Relaxed structures: SrSi2

In SrSi2, one Sr atom in 10 was replaced by Zr or Ba. All runs used one cell of 30 atoms, in which the atoms and the lattice relaxed.

SrSi2 (I41/amd), relaxed in r2SCAN+SOC:
{"group": "I4_1/amd", "origin": 2, "cell": {"a": 4.447, "c": 13.819}, "sites": [["Si", "8e", 0, 0.25, 0.791], ["Sr", "4b", 0, 0.25, 0.375]]}

SrSi2 (I41/amd), relaxed in HISS:
{"group": "I4_1/amd", "origin": 2, "cell": {"a": 4.417, "c": 13.747}, "sites": [["Si", "8e", 0, 0.25, 0.7911], ["Sr", "4b", 0, 0.25, 0.375]]}

Zr substituting for Sr in SrSi2 (I41/amd), 1 in 10, relaxed in r2SCAN:
{"group": "I-4", "cell": {"a": 9.861, "c": 13.66}, "sites": [["Si", "4e", 0, 0, 0.4146], ["Si", "4f", 0, 0.5, 0.1659], ["Si", "8g", 0.0916, 0.3145, 0.909], ["Si", "8g", 0.0924, 0.7895, 0.6686], ["Si", "8g", 0.0964, 0.3041, 0.0811], ["Si", "8g", 0.1019, 0.7935, 0.836], ["Sr", "2a", 0, 0, 0], ["Sr", "8g", 0.1002, 0.8011, 0.2489], ["Sr", "8g", 0.104, 0.2942, 0.4965], ["Zr", "2d", 0, 0.5, 0.75]]}

Zr substituting for Sr in SrSi2 (I41/amd), 1 in 10, relaxed in PBEsol:
{"group": "I-4", "cell": {"a": 9.722, "c": 13.585}, "sites": [["Si", "4e", 0, 0, 0.4142], ["Si", "4f", 0, 0.5, 0.1655], ["Si", "8g", 0.0916, 0.7907, 0.6682], ["Si", "8g", 0.0918, 0.3148, 0.9089], ["Si", "8g", 0.0972, 0.3039, 0.0815], ["Si", "8g", 0.103, 0.7939, 0.8365], ["Sr", "2a", 0, 0, 0], ["Sr", "8g", 0.1005, 0.8012, 0.2485], ["Sr", "8g", 0.1039, 0.2946, 0.4965], ["Zr", "2d", 0, 0.5, 0.75]]}

Zr substituting for Sr in SrSi2 (I41/amd), 1 in 10, relaxed in r2SCAN+SOC:
{"group": "I-4", "cell": {"a": 9.859, "c": 13.661}, "sites": [["Si", "4e", 0, 0, 0.4147], ["Si", "4f", 0, 0.5, 0.1659], ["Si", "8g", 0.0915, 0.3145, 0.909], ["Si", "8g", 0.0924, 0.7895, 0.6686], ["Si", "8g", 0.0963, 0.3041, 0.0811], ["Si", "8g", 0.1018, 0.7936, 0.836], ["Sr", "2a", 0, 0, 0], ["Sr", "8g", 0.1002, 0.8011, 0.2489], ["Sr", "8g", 0.104, 0.2942, 0.4965], ["Zr", "2d", 0, 0.5, 0.75]]}

Zr substituting for Sr in SrSi2 (I41/amd), 1 in 10, relaxed in HSE06:
{"group": "I-4", "cell": {"a": 9.834, "c": 13.62}, "sites": [["Si", "4e", 0, 0, 0.4144], ["Si", "4f", 0, 0.5, 0.1659], ["Si", "8g", 0.0912, 0.3144, 0.9089], ["Si", "8g", 0.0917, 0.7889, 0.6687], ["Si", "8g", 0.0962, 0.304, 0.0811], ["Si", "8g", 0.1026, 0.7936, 0.8363], ["Sr", "2a", 0, 0, 0], ["Sr", "8g", 0.1003, 0.8011, 0.2488], ["Sr", "8g", 0.104, 0.2939, 0.4963], ["Zr", "2d", 0, 0.5, 0.75]]}

Zr substituting for Sr in SrSi2 (I41/amd), 1 in 10, relaxed in HISS:
{"group": "I-4", "cell": {"a": 9.801, "c": 13.579}, "sites": [["Si", "4e", 0, 0, 0.4146], ["Si", "4f", 0, 0.5, 0.1661], ["Si", "8g", 0.0909, 0.3141, 0.9091], ["Si", "8g", 0.0918, 0.7884, 0.6688], ["Si", "8g", 0.0959, 0.304, 0.081], ["Si", "8g", 0.1027, 0.7935, 0.836], ["Sr", "2a", 0, 0, 0], ["Sr", "8g", 0.1003, 0.8013, 0.2489], ["Sr", "8g", 0.1039, 0.2937, 0.4962], ["Zr", "2d", 0, 0.5, 0.75]]}

Ba substituting for Sr in SrSi2 (I41/amd), 1 in 10, relaxed in r2SCAN+SOC:
{"group": "I-4", "cell": {"a": 9.996, "c": 13.856}, "sites": [["Ba", "2d", 0, 0.5, 0.75], ["Si", "4e", 0, 0, 0.4162], ["Si", "4f", 0, 0.5, 0.166], ["Si", "8g", 0.1003, 0.2997, 0.0846], ["Si", "8g", 0.1006, 0.8035, 0.8336], ["Si", "8g", 0.1021, 0.8036, 0.6654], ["Si", "8g", 0.1022, 0.296, 0.9174], ["Sr", "2a", 0, 0, 0], ["Sr", "8g", 0.0992, 0.3012, 0.5009], ["Sr", "8g", 0.1003, 0.7996, 0.2501]]}

Ba substituting for Sr in SrSi2 (I41/amd), 1 in 10, relaxed in HSE06:
{"group": "I-4", "cell": {"a": 9.961, "c": 13.818}, "sites": [["Ba", "2d", 0, 0.5, 0.75], ["Si", "4e", 0, 0, 0.4161], ["Si", "4f", 0, 0.5, 0.1659], ["Si", "8g", 0.1004, 0.2997, 0.0847], ["Si", "8g", 0.1004, 0.8031, 0.8338], ["Si", "8g", 0.102, 0.8031, 0.6653], ["Si", "8g", 0.102, 0.2961, 0.9171], ["Sr", "2a", 0, 0, 0], ["Sr", "8g", 0.0993, 0.3011, 0.5008], ["Sr", "8g", 0.1001, 0.7996, 0.2501]]}

Ba substituting for Sr in SrSi2 (I41/amd), 1 in 10, relaxed in HISS:
{"group": "I-4", "cell": {"a": 9.927, "c": 13.777}, "sites": [["Ba", "2d", 0, 0.5, 0.75], ["Si", "4e", 0, 0, 0.4163], ["Si", "4f", 0, 0.5, 0.166], ["Si", "8g", 0.1005, 0.2998, 0.0845], ["Si", "8g", 0.1005, 0.8032, 0.8336], ["Si", "8g", 0.1019, 0.8033, 0.6655], ["Si", "8g", 0.1021, 0.2961, 0.9173], ["Sr", "2a", 0, 0, 0], ["Sr", "8g", 0.0993, 0.3012, 0.5008], ["Sr", "8g", 0.1002, 0.7996, 0.2501]]}
